Relaxed structures: Pb2SiGe3

Hydrostatic pressure was applied to Pb2SiGe3. The atoms and the lattice relaxed at each pressure.

Pb2SiGe3 (Cm), relaxed in AM05 (VASP):
{"group": "Cm", "cell": {"a": 14.143, "b": 4.292, "c": 6.133, "beta": 115.2}, "sites": [["Ge", "2a", 0.1586, 0.5, 0.6413], ["Ge", "2a", 0.1782, 0, 0.4418], ["Ge", "2a", 0.4986, 0, 0.7121], ["Pb", "2a", 0.0102, 0, 0.9966], ["Pb", "2a", 0.3223, 0.5, 0.0927], ["Si", "2a", 0.3321, 0, 0.3654]]}

Pb2SiGe3 (Cm), at 2 GPa, relaxed in r2SCAN (our DFT code):
{"group": "Cm", "cell": {"a": 13.947, "b": 4.224, "c": 6.037, "beta": 115.19}, "sites": [["Ge", "2a", 0.1584, 0.5, 0.6412], ["Ge", "2a", 0.1784, 0, 0.4423], ["Ge", "2a", 0.4988, 0, 0.7121], ["Pb", "2a", 0.0106, 0, 0.9969], ["Pb", "2a", 0.3217, 0.5, 0.0928], ["Si", "2a", 0.3321, 0, 0.3647]]}

Pb2SiGe3 (Cm), at 2 GPa, relaxed in PBEsol (our DFT code):
{"group": "Cm", "cell": {"a": 13.908, "b": 4.214, "c": 6.023, "beta": 115.19}, "sites": [["Ge", "2a", 0.1583, 0.5, 0.6404], ["Ge", "2a", 0.1786, 0, 0.4432], ["Ge", "2a", 0.4987, 0, 0.7124], ["Pb", "2a", 0.0109, 0, 0.998], ["Pb", "2a", 0.3214, 0.5, 0.0919], ["Si", "2a", 0.3321, 0, 0.364]]}

Pb2SiGe3 (Cm), at 2 GPa, relaxed in r2SCAN+SOC (our DFT code):
{"group": "Cm", "cell": {"a": 13.92, "b": 4.221, "c": 6.024, "beta": 115.17}, "sites": [["Ge", "2a", 0.1588, 0.5, 0.6416], ["Ge", "2a", 0.1781, 0, 0.4419], ["Ge", "2a", 0.4988, 0, 0.7129], ["Pb", "2a", 0.0104, 0, 0.9967], ["Pb", "2a", 0.3219, 0.5, 0.0932], ["Si", "2a", 0.3321, 0, 0.3636]]}

Pb2SiGe3 (Cm), at 2 GPa, relaxed in HSE06 (our DFT code):
{"group": "Cm", "cell": {"a": 13.923, "b": 4.23, "c": 6.016, "beta": 115.18}, "sites": [["Ge", "2a", 0.1589, 0.5, 0.6422], ["Ge", "2a", 0.1779, 0, 0.4414], ["Ge", "2a", 0.4988, 0, 0.7142], ["Pb", "2a", 0.0103, 0, 0.9964], ["Pb", "2a", 0.3221, 0.5, 0.0934], ["Si", "2a", 0.332, 0, 0.3625]]}

Pb2SiGe3 (Cm), at 2 GPa, relaxed in LDA (CP2K):
{"group": "Cm", "cell": {"a": 13.647, "b": 4.143, "c": 5.884, "beta": 115.14}, "sites": [["Ge", "2a", 0.1592, 0.5, 0.6439], ["Ge", "2a", 0.177, 0, 0.4396], ["Ge", "2a", 0.499, 0, 0.7175], ["Pb", "2a", 0.0096, 0, 0.997], ["Pb", "2a", 0.3232, 0.5, 0.0915], ["Si", "2a", 0.3321, 0, 0.3604]]}

Pb2SiGe3 (Cm), at 4 GPa, relaxed in r2SCAN (our DFT code):
{"group": "Cm", "cell": {"a": 13.809, "b": 4.18, "c": 5.974, "beta": 115.17}, "sites": [["Ge", "2a", 0.1583, 0.5, 0.6407], ["Ge", "2a", 0.1785, 0, 0.4429], ["Ge", "2a", 0.4988, 0, 0.7125], ["Pb", "2a", 0.0108, 0, 0.9977], ["Pb", "2a", 0.3215, 0.5, 0.092], ["Si", "2a", 0.3321, 0, 0.3642]]}

Pb2SiGe3 (Cm), at 4 GPa, relaxed in PBEsol (our DFT code):
{"group": "Cm", "cell": {"a": 13.768, "b": 4.169, "c": 5.958, "beta": 115.17}, "sites": [["Ge", "2a", 0.1581, 0.5, 0.6398], ["Ge", "2a", 0.1788, 0, 0.4438], ["Ge", "2a", 0.4987, 0, 0.7129], ["Pb", "2a", 0.0112, 0, 0.999], ["Pb", "2a", 0.3211, 0.5, 0.091], ["Si", "2a", 0.3322, 0, 0.3635]]}

Pb2SiGe3 (Cm), at 4 GPa, relaxed in r2SCAN+SOC (our DFT code):
{"group": "Cm", "cell": {"a": 13.782, "b": 4.177, "c": 5.961, "beta": 115.16}, "sites": [["Ge", "2a", 0.1586, 0.5, 0.6411], ["Ge", "2a", 0.1783, 0, 0.4425], ["Ge", "2a", 0.4988, 0, 0.7133], ["Pb", "2a", 0.0106, 0, 0.9975], ["Pb", "2a", 0.3216, 0.5, 0.0924], ["Si", "2a", 0.3321, 0, 0.3632]]}

Pb2SiGe3 (Cm), at 4 GPa, relaxed in HSE06 (our DFT code):
{"group": "Cm", "cell": {"a": 13.788, "b": 4.187, "c": 5.955, "beta": 115.17}, "sites": [["Ge", "2a", 0.1588, 0.5, 0.6417], ["Ge", "2a", 0.178, 0, 0.442], ["Ge", "2a", 0.4988, 0, 0.7144], ["Pb", "2a", 0.0105, 0, 0.9972], ["Pb", "2a", 0.3219, 0.5, 0.0927], ["Si", "2a", 0.332, 0, 0.3621]]}

Pb2SiGe3 (Cm), at 4 GPa, relaxed in LDA (CP2K):
{"group": "Cm", "cell": {"a": 13.517, "b": 4.104, "c": 5.828, "beta": 115.14}, "sites": [["Ge", "2a", 0.1591, 0.5, 0.6435], ["Ge", "2a", 0.177, 0, 0.4402], ["Ge", "2a", 0.499, 0, 0.7178], ["Pb", "2a", 0.0098, 0, 0.9976], ["Pb", "2a", 0.3231, 0.5, 0.0909], ["Si", "2a", 0.3321, 0, 0.36]]}

Pb2SiGe3 (Cm), at 6 GPa, relaxed in r2SCAN (our DFT code):
{"group": "Cm", "cell": {"a": 13.686, "b": 4.143, "c": 5.919, "beta": 115.15}, "sites": [["Ge", "2a", 0.1581, 0.5, 0.6401], ["Ge", "2a", 0.1787, 0, 0.4435], ["Ge", "2a", 0.4988, 0, 0.7129], ["Pb", "2a", 0.011, 0, 0.9985], ["Pb", "2a", 0.3212, 0.5, 0.0912], ["Si", "2a", 0.3322, 0, 0.3638]]}

Pb2SiGe3 (Cm), at 6 GPa, relaxed in PBEsol (our DFT code):
{"group": "Cm", "cell": {"a": 13.646, "b": 4.131, "c": 5.901, "beta": 115.15}, "sites": [["Ge", "2a", 0.1578, 0.5, 0.6392], ["Ge", "2a", 0.1791, 0, 0.4445], ["Ge", "2a", 0.4986, 0, 0.7133], ["Pb", "2a", 0.0114, 0, 0], ["Pb", "2a", 0.3209, 0.5, 0.09], ["Si", "2a", 0.3323, 0, 0.363]]}

Pb2SiGe3 (Cm), at 6 GPa, relaxed in AM05 (VASP):
{"group": "Cm", "cell": {"a": 13.698, "b": 4.149, "c": 5.931, "beta": 115.15}, "sites": [["Ge", "2a", 0.158, 0.5, 0.6397], ["Ge", "2a", 0.1787, 0, 0.4437], ["Ge", "2a", 0.4986, 0, 0.7137], ["Pb", "2a", 0.0109, 0, 0.9997], ["Pb", "2a", 0.3216, 0.5, 0.0895], ["Si", "2a", 0.3322, 0, 0.3638]]}

Pb2SiGe3 (Cm), at 6 GPa, relaxed in r2SCAN+SOC (our DFT code):
{"group": "Cm", "cell": {"a": 13.66, "b": 4.14, "c": 5.906, "beta": 115.15}, "sites": [["Ge", "2a", 0.1585, 0.5, 0.6406], ["Ge", "2a", 0.1784, 0, 0.443], ["Ge", "2a", 0.4988, 0, 0.7136], ["Pb", "2a", 0.0107, 0, 0.9983], ["Pb", "2a", 0.3214, 0.5, 0.0917], ["Si", "2a", 0.3322, 0, 0.3628]]}

Pb2SiGe3 (Cm), at 6 GPa, relaxed in HSE06 (our DFT code):
{"group": "Cm", "cell": {"a": 13.669, "b": 4.149, "c": 5.902, "beta": 115.16}, "sites": [["Ge", "2a", 0.1587, 0.5, 0.6412], ["Ge", "2a", 0.1782, 0, 0.4425], ["Ge", "2a", 0.4988, 0, 0.7146], ["Pb", "2a", 0.0107, 0, 0.9979], ["Pb", "2a", 0.3217, 0.5, 0.092], ["Si", "2a", 0.3321, 0, 0.3618]]}

Pb2SiGe3 (Cm), at 6 GPa, relaxed in LDA (CP2K):
{"group": "Cm", "cell": {"a": 13.406, "b": 4.071, "c": 5.775, "beta": 115.11}, "sites": [["Ge", "2a", 0.159, 0.5, 0.6431], ["Ge", "2a", 0.1771, 0, 0.4406], ["Ge", "2a", 0.499, 0, 0.7181], ["Pb", "2a", 0.0099, 0, 0.998], ["Pb", "2a", 0.3229, 0.5, 0.0904], ["Si", "2a", 0.3322, 0, 0.3599]]}
